Relaxed structures: C6H2F4

In C6H2F4, every F atom was replaced by Cl or Br. Each began in the structure of C6H2F4, and the atoms and the lattice relaxed within its symmetry.

C6H2F4 (P21/c), relaxed in rVV10 (our DFT code) (doubtful):
{"group": "P2_1/c", "cell": {"a": 4.451, "b": 10.026, "c": 6.138, "beta": 107.33}, "sites": [["C", "4e", 0.2219, 0.0404, 0.8433], ["C", "4e", 0.3046, 0.5936, 0.3514], ["C", "4e", 0.4156, 0.1325, 0.9898], ["F", "4e", 0.0532, 0.5826, 0.8065], ["F", "4e", 0.3272, 0.2367, 0.4767], ["H", "4e", 0.1539, 0.6658, 0.2377]]}

C6H2F4 (P21/c), relaxed in r2SCAN+D3(BJ) (our DFT code):
{"group": "P2_1/c", "cell": {"a": 4.461, "b": 10.023, "c": 6.115, "beta": 106.91}, "sites": [["C", "4e", 0.2248, 0.0398, 0.8443], ["C", "4e", 0.309, 0.5932, 0.3519], ["C", "4e", 0.4142, 0.1316, 0.9907], ["F", "4e", 0.0441, 0.5811, 0.8032], ["F", "4e", 0.3248, 0.2401, 0.4786], ["H", "4e", 0.162, 0.6651, 0.2384]]}

C6H2F4 (P21/c), relaxed in LDA (CP2K):
{"group": "P2_1/c", "cell": {"a": 4.284, "b": 9.872, "c": 5.902, "beta": 105.74}, "sites": [["C", "4e", 0.2177, 0.0405, 0.8413], ["C", "4e", 0.3044, 0.5942, 0.3491], ["C", "4e", 0.4122, 0.1333, 0.9905], ["F", "4e", 0.0591, 0.583, 0.8087], ["F", "4e", 0.3205, 0.2362, 0.4778], ["H", "4e", 0.1509, 0.6679, 0.2326]]}

C6H2Cl4 (P21/c), relaxed in rVV10 (our DFT code):
{"group": "P2_1/c", "cell": {"a": 4.765, "b": 10.842, "c": 7.506, "beta": 106.34}, "sites": [["C", "4e", 0.24, 0.0312, 0.8661], ["C", "4e", 0.3233, 0.5923, 0.3947], ["C", "4e", 0.4181, 0.1236, 0.9714], ["Cl", "4e", 0.087, 0.5683, 0.7981], ["Cl", "4e", 0.3237, 0.2215, 0.4365], ["H", "4e", 0.1855, 0.6644, 0.3143]]}

C6H2Cl4 (P21/c), relaxed in LDA (CP2K):
{"group": "P2_1/c", "cell": {"a": 4.785, "b": 10.526, "c": 7.103, "beta": 107.04}, "sites": [["C", "4e", 0.2359, 0.0321, 0.8641], ["C", "4e", 0.3207, 0.5939, 0.3908], ["C", "4e", 0.417, 0.1262, 0.9733], ["Cl", "4e", 0.0943, 0.5711, 0.7996], ["Cl", "4e", 0.32, 0.2169, 0.4396], ["H", "4e", 0.1789, 0.6682, 0.307]]}

C6H2Br4 (P21/c), relaxed in rVV10 (our DFT code):
{"group": "P2_1/c", "cell": {"a": 6.328, "b": 10.764, "c": 7.092, "beta": 118.64}, "sites": [["Br", "4e", 0.0711, 0.5832, 0.789], ["Br", "4e", 0.3623, 0.2003, 0.4423], ["C", "4e", 0.2604, 0.0363, 0.8777], ["C", "4e", 0.3191, 0.5899, 0.4015], ["C", "4e", 0.4408, 0.1262, 0.9756], ["H", "4e", 0.1781, 0.6593, 0.3253]]}

C6H2Br4 (P21/c), relaxed in r2SCAN+D3(BJ) (our DFT code):
{"group": "P2_1/c", "cell": {"a": 6.58, "b": 10.731, "c": 7.136, "beta": 120.46}, "sites": [["Br", "4e", 0.0541, 0.5849, 0.7782], ["Br", "4e", 0.3748, 0.2016, 0.4457], ["C", "4e", 0.2662, 0.0377, 0.8821], ["C", "4e", 0.321, 0.5885, 0.4053], ["C", "4e", 0.4452, 0.1264, 0.9766], ["H", "4e", 0.1812, 0.6567, 0.3316]]}

C6H2Br4 (P21/c), relaxed in LDA (CP2K):
{"group": "P2_1/c", "cell": {"a": 6.274, "b": 10.577, "c": 6.873, "beta": 119.99}, "sites": [["Br", "4e", 0.0793, 0.5837, 0.7931], ["Br", "4e", 0.3545, 0.199, 0.4358], ["C", "4e", 0.2564, 0.0358, 0.8761], ["C", "4e", 0.3166, 0.5913, 0.402], ["C", "4e", 0.4389, 0.127, 0.9735], ["H", "4e", 0.1719, 0.6626, 0.3251]]}
